Relaxed structures: Li2HOI

Films of Li2HOI with (001) faces were cut to different thicknesses. Each has the bulk's composition, and bare surfaces. The in-plane lattice was held at the bulk's, and all atoms relaxed.

Li2HOI (Pnma), relaxed in PBEsol:
{"group": "Pnma", "cell": {"a": 10.406, "b": 5.556, "c": 6.475}, "sites": [["H", "4c", 0.0544, 0.25, 0.724], ["I", "4c", 0.1757, 0.25, 0.0725], ["Li", "8d", 0.1077, 0.5006, 0.4335], ["O", "4c", 0.0202, 0.25, 0.5825]]}

The (001) surface of Li2HOI (Pnma), 6.5 Å film, relaxed in PBEsol:
20
Lattice="10.405 0 0 0 5.5558 0 0 0 19.138" pbc="T T F"
H 0.586 1.389 6.891
I 3.167 4.167 7.447
O 0.223 1.389 7.793
Li 9.297 0.078 8.122
I 6.944 1.389 8.058
Li 9.297 2.7 8.122
Li 1.219 2.813 8.682
Li 1.219 5.52 8.682
O 10.219 4.167 8.819
H 4.654 4.167 9.395
H 9.856 4.167 9.743
O 5.016 4.167 10.319
Li 6.421 2.813 10.456
Li 6.421 5.52 10.456
Li 4.094 0.078 11.016
Li 4.094 2.7 11.016
I 1.741 1.389 11.08
O 5.425 1.389 11.345
I 8.37 4.167 11.691
H 5.788 1.389 12.247

The (001) surface of Li2HOI (Pnma), 9.7 Å film, relaxed in PBEsol:
30
Lattice="10.405 0 0 0 5.5558 0 0 0 22.3758" pbc="T T F"
H 0.616 1.389 6.666
I 3.537 4.167 7.45
O 0.376 1.389 7.608
Li 9.478 0.088 8.098
Li 9.478 2.69 8.098
I 7.128 1.389 8.316
Li 1.474 2.812 8.412
Li 1.474 5.522 8.412
O 0.064 4.167 8.67
H 10.242 4.167 9.628
H 4.533 4.167 9.786
Li 6.277 0.005 10.663
Li 6.277 2.773 10.663
O 4.958 4.167 10.679
I 1.845 1.389 10.826
I 8.56 4.167 11.55
O 5.447 1.389 11.697
Li 4.128 2.783 11.713
Li 4.128 5.551 11.713
H 5.872 1.389 12.59
H 0.163 1.389 12.747
O 10.341 1.389 13.706
Li 8.931 0.034 13.964
Li 8.931 2.744 13.964
I 3.277 4.167 14.059
Li 0.927 2.866 14.278
Li 0.927 5.468 14.278
O 10.029 4.167 14.768
I 6.868 1.389 14.926
H 9.789 4.167 15.71

The (001) surface of Li2HOI (Pnma), 13.0 Å film, relaxed in PBEsol:
40
Lattice="10.405 0 0 0 5.5558 0 0 0 25.6136" pbc="T T F"
H 0.534 1.389 6.693
I 3.372 4.167 7.415
O 0.265 1.389 7.627
Li 9.367 0.087 8.097
Li 9.367 2.69 8.097
I 7.019 1.389 8.293
Li 1.345 2.812 8.457
Li 1.345 5.521 8.457
O 10.331 4.167 8.709
H 4.482 4.167 9.685
H 10.091 4.167 9.664
Li 6.21 2.781 10.631
O 4.886 4.167 10.588
Li 6.21 5.552 10.631
I 1.703 1.389 10.849
O 5.333 1.389 11.616
Li 4.006 2.779 11.578
Li 4.006 5.555 11.578
I 8.454 4.167 11.662
H 5.726 1.389 12.518
H 0.523 1.389 13.096
O 0.131 1.389 13.997
Li 9.208 2.779 14.035
I 3.252 4.167 13.952
Li 9.208 5.555 14.035
I 6.906 1.389 14.764
Li 1.008 2.781 14.983
O 10.088 4.167 15.025
Li 1.008 5.552 14.983
H 4.888 4.167 15.949
H 9.684 4.167 15.929
O 5.128 4.167 16.905
Li 6.547 2.812 17.156
Li 6.547 5.521 17.156
I 1.816 1.389 17.321
Li 4.164 0.087 17.517
Li 4.164 2.69 17.517
O 5.467 1.389 17.986
I 8.575 4.167 18.198
H 5.737 1.389 18.921
